Computed properties of CuBiCl4 (C2/m)

This crystal was built from CuSbCl4 (C2/m; itself made from NiCl2 by substitution) by replacing Sb by Bi.

PBE+D3(BJ): plane-wave DFT (VASP), gave the structure
B3PW91: hybrid DFT (PySCF), at the PBE+D3(BJ) geometry
PET-OMAD-S+D3(BJ): machine-learned potential, relaxed for itself

Computing times, on virtual CPUs of a shared server
Method | k-points | One run
PBE+D3(BJ) (VASP) | 7×7×4 | not given
r2SCAN+D3(BJ) (GPAW) | 7×7×4 | 4.7 min on 8 CPUs
B3PW91 (PySCF) | 4×4×2 | not given
PET-OMAD-S+D3(BJ) | n/a | under 1 s on 1 CPU
One run is the wall time to compute the 6-atom cell from scratch, at fixed geometry with those k-points, plus any analysis of its bands, orbitals and charges, which differs between methods.

A machine-learned potential finds that this structure, once disturbed, distorts and gains at least 45 meV per atom. Spin-orbit coupling is left out of the properties listed below, though the crystal holds Bi. In PBE+D3(BJ), the conduction edge lies off the points of symmetry and was only roughly located, which at times puts the electron mass 10% or more off.

The crystal is monoclinic (C2/m). Its primitive cell in extended XYZ format, in Å:
6
Lattice="5.9791 -1.9131 0.1094 5.9791 1.9131 0.1094 -0.8832 0 6.6502" pbc="T T T"
Cl 4.559 0 0.911
Cl 1.33 0 2.473
Cl 9.745 0 4.396
Cl 6.516 0 5.958
Cu 0 0 0
Bi 5.537 0 3.435

Cu has 6 Cl at 2.51 to 2.81 Å; Bi has 6 Cl at 2.71 to 2.74 Å.

At 0 K, local-orbital LDA in the program CP2K finds it unstable, with imaginary vibration at the zone centre (down to 75i cm⁻¹).

Band gap (eV): PBE+D3(BJ) gives 0.67, B3PW91 gives 1.92
Formation energy (eV/atom): PBE+D3(BJ) gives −0.782, PET-OMAD-S+D3(BJ) gives −0.773
Volume per atom (Å³): PBE+D3(BJ) gives 25.42, PET-OMAD-S+D3(BJ) gives 23.13
Harmonic-mean electron mass (m_e): PBE+D3(BJ) gives 0.698
Highest TO phonon at Γ (cm⁻¹): PET-OMAD-S+D3(BJ) gives 249

In PBE+D3(BJ) the gap is nearly direct; the valence edge is mainly Cu d; the conduction edge is mainly Bi p.